Relaxed structures: Al2PAs

In Al2PAs, every Al atom was replaced by Ga or In. Each began in the structure of Al2PAs, and the atoms and the lattice relaxed within its symmetry.

Al2PAs (P3m1), relaxed in revTPSS (VASP):
{"group": "P3m1", "cell": {"a": 3.939, "c": 6.472}, "sites": [["Al", "1a", 0, 0, 0.5079], ["Al", "1c", "2/3", "1/3", 0.9926], ["As", "1c", "2/3", "1/3", 0.3736], ["P", "1a", 0, 0, 0.8759]]}

Al2PAs (P3m1), relaxed in PBE+D4 (CP2K):
{"group": "P3m1", "cell": {"a": 3.923, "c": 6.458}, "sites": [["Al", "1a", 0, 0, 0.5085], ["Al", "1c", "2/3", "1/3", 0.9925], ["As", "1c", "2/3", "1/3", 0.3733], ["P", "1a", 0, 0, 0.8757]]}

Ga2PAs (P3m1), relaxed in revTPSS (VASP):
{"group": "P3m1", "cell": {"a": 3.922, "c": 6.467}, "sites": [["As", "1c", "2/3", "1/3", 0.3737], ["Ga", "1a", 0, 0, 0.5081], ["Ga", "1c", "2/3", "1/3", 0.9931], ["P", "1a", 0, 0, 0.8751]]}

In2PAs (P3m1), relaxed in PBEsol (VASP):
{"group": "P3m1", "cell": {"a": 4.222, "c": 6.939}, "sites": [["As", "1c", "2/3", "1/3", 0.3734], ["In", "1a", 0, 0, 0.5077], ["In", "1c", "2/3", "1/3", 0.9931], ["P", "1a", 0, 0, 0.8759]]}

In2PAs (P3m1), relaxed in revTPSS (VASP):
{"group": "P3m1", "cell": {"a": 4.246, "c": 6.967}, "sites": [["As", "1c", "2/3", "1/3", 0.3736], ["In", "1a", 0, 0, 0.507], ["In", "1c", "2/3", "1/3", 0.9934], ["P", "1a", 0, 0, 0.876]]}

In2PAs (P3m1), relaxed in PBE+D4 (CP2K):
{"group": "P3m1", "cell": {"a": 4.244, "c": 6.988}, "sites": [["As", "1c", "2/3", "1/3", 0.373], ["In", "1a", 0, 0, 0.508], ["In", "1c", "2/3", "1/3", 0.9932], ["P", "1a", 0, 0, 0.8757]]}

Ga2PAs (P3m1), held on the lattice of Al2PAs, relaxed in PBEsol (VASP):
{"group": "P3m1", "cell": {"a": 3.934, "c": 6.464}, "sites": [["As", "1c", "2/3", "1/3", 0.374], ["Ga", "1a", 0, 0, 0.5081], ["Ga", "1c", "2/3", "1/3", 0.9926], ["P", "1a", 0, 0, 0.8752]]}

Ga2PAs (P3m1), held on the lattice of Al2PAs, relaxed in revTPSS (VASP):
{"group": "P3m1", "cell": {"a": 3.939, "c": 6.472}, "sites": [["As", "1c", "2/3", "1/3", 0.3741], ["Ga", "1a", 0, 0, 0.5078], ["Ga", "1c", "2/3", "1/3", 0.9929], ["P", "1a", 0, 0, 0.8753]]}

Ga2PAs (P3m1), held on the lattice of Al2PAs, relaxed in PBE+D4 (CP2K):
{"group": "P3m1", "cell": {"a": 3.923, "c": 6.458}, "sites": [["As", "1c", "2/3", "1/3", 0.3738], ["Ga", "1a", 0, 0, 0.5073], ["Ga", "1c", "2/3", "1/3", 0.9938], ["P", "1a", 0, 0, 0.8751]]}
